Relaxed structures: LaMn2SbAs

In LaMn2SbAs, every Mn atom was replaced by Fe, Ni or Pd. Each began in the structure of LaMn2SbAs, and the atoms and the lattice relaxed within its symmetry.

LaMn2SbAs (Cmcm), spin-polarized, relaxed in PBEsol:
{"group": "Cmcm", "cell": {"a": 5.622, "b": 12.389, "c": 5.552}, "sites": [["As", "4c", 0, 0.3817, 0.25], ["La", "4c", 0, 0.2507, 0.75], ["Mn", "8e", 0.2277, 0.5, 0], ["Sb", "4c", 0, 0.1199, 0.25]]}

LaMn2SbAs (Cmcm), spin-polarized, relaxed in r2SCAN (doubtful):
{"group": "Cmcm", "cell": {"a": 5.92, "b": 13.091, "c": 5.874}, "sites": [["As", "4c", 0, 0.3757, 0.25], ["La", "4c", 0, 0.251, 0.75], ["Mn", "8e", 0.2363, 0.5, 0], ["Sb", "4c", 0, 0.1309, 0.25]]}

LaMn2SbAs (Cmcm), spin-polarized, relaxed in HISS (doubtful):
{"group": "Cmcm", "cell": {"a": 5.942, "b": 13.494, "c": 5.95}, "sites": [["As", "4c", 0, 0.1217, 0.25], ["La", "4c", 0, 0.2524, 0.75], ["Mn", "8e", 0.2445, 0, 0], ["Sb", "4c", 0, 0.3631, 0.25]]}

LaMn2SbAs (Cmcm), spin-polarized, relaxed in HSE06 (doubtful):
{"group": "Cmcm", "cell": {"a": 5.945, "b": 13.298, "c": 5.936}, "sites": [["As", "4c", 0, 0.3758, 0.25], ["La", "4c", 0, 0.2492, 0.75], ["Mn", "8e", 0.2424, 0.5, 0], ["Sb", "4c", 0, 0.1362, 0.25]]}

LaNi2SbAs (Cmcm), relaxed in r2SCAN:
{"group": "Cmcm", "cell": {"a": 6.123, "b": 10.26, "c": 6.015}, "sites": [["As", "4c", 0, 0.384, 0.25], ["La", "4c", 0, 0.2504, 0.75], ["Ni", "8e", 0.216, 0.5, 0], ["Sb", "4c", 0, 0.1057, 0.25]]}

LaNi2SbAs (Cmcm), relaxed in HISS:
{"group": "Cmcm", "cell": {"a": 6.083, "b": 10.046, "c": 6.015}, "sites": [["As", "4c", 0, 0.1157, 0.25], ["La", "4c", 0, 0.2494, 0.75], ["Ni", "8e", 0.2184, 0, 0], ["Sb", "4c", 0, 0.3915, 0.25]]}

LaNi2SbAs (Cmcm), relaxed in HSE06:
{"group": "Cmcm", "cell": {"a": 6.1, "b": 10.119, "c": 6.021}, "sites": [["As", "4c", 0, 0.1159, 0.25], ["La", "4c", 0, 0.2494, 0.75], ["Ni", "8e", 0.2181, 0, 0], ["Sb", "4c", 0, 0.3921, 0.25]]}

LaPd2SbAs (Cmcm), relaxed in r2SCAN:
{"group": "Cmcm", "cell": {"a": 6.448, "b": 10.617, "c": 6.239}, "sites": [["As", "4c", 0, 0.1283, 0.25], ["La", "4c", 0, 0.2503, 0.75], ["Pd", "8e", 0.2258, 0, 0], ["Sb", "4c", 0, 0.3809, 0.25]]}

LaPd2SbAs (Cmcm), relaxed in HISS:
{"group": "Cmcm", "cell": {"a": 6.388, "b": 10.5, "c": 6.252}, "sites": [["As", "4c", 0, 0.3725, 0.25], ["La", "4c", 0, 0.2495, 0.75], ["Pd", "8e", 0.2291, 0.5, 0], ["Sb", "4c", 0, 0.122, 0.25]]}

LaPd2SbAs (Cmcm), relaxed in HSE06:
{"group": "Cmcm", "cell": {"a": 6.41, "b": 10.54, "c": 6.245}, "sites": [["As", "4c", 0, 0.3728, 0.25], ["La", "4c", 0, 0.2497, 0.75], ["Pd", "8e", 0.228, 0.5, 0], ["Sb", "4c", 0, 0.1209, 0.25]]}

LaPd2SbAs (Cmcm), held on the lattice of LaMn2SbAs, relaxed in PBEsol:
{"group": "Cmcm", "cell": {"a": 5.622, "b": 12.389, "c": 5.552}, "sites": [["As", "4c", 0, 0.3714, 0.25], ["La", "4c", 0, 0.2511, 0.75], ["Pd", "8e", 0.2419, 0.5, 0], ["Sb", "4c", 0, 0.1339, 0.25]]}

LaPd2SbAs (Cmcm), held on the lattice of LaMn2SbAs, relaxed in r2SCAN:
{"group": "Cmcm", "cell": {"a": 5.92, "b": 13.088, "c": 5.875}, "sites": [["As", "4c", 0, 0.3854, 0.25], ["La", "4c", 0, 0.2555, 0.75], ["Pd", "8e", 0.2416, 0.5, 0], ["Sb", "4c", 0, 0.1295, 0.25]]}

LaPd2SbAs (Cmcm), held on the lattice of LaMn2SbAs, relaxed in HISS:
{"group": "Cmcm", "cell": {"a": 5.936, "b": 13.496, "c": 5.966}, "sites": [["As", "4c", 0, 0.0929, 0.25], ["La", "4c", 0, 0.2316, 0.75], ["Pd", "8e", 0.2482, 0, 0], ["Sb", "4c", 0, 0.3612, 0.25]]}

LaPd2SbAs (Cmcm), held on the lattice of LaMn2SbAs, relaxed in HSE06:
{"group": "Cmcm", "cell": {"a": 5.944, "b": 13.305, "c": 5.937}, "sites": [["As", "4c", 0, 0.3964, 0.25], ["La", "4c", 0, 0.2623, 0.75], ["Pd", "8e", 0.2445, 0.5, 0], ["Sb", "4c", 0, 0.134, 0.25]]}
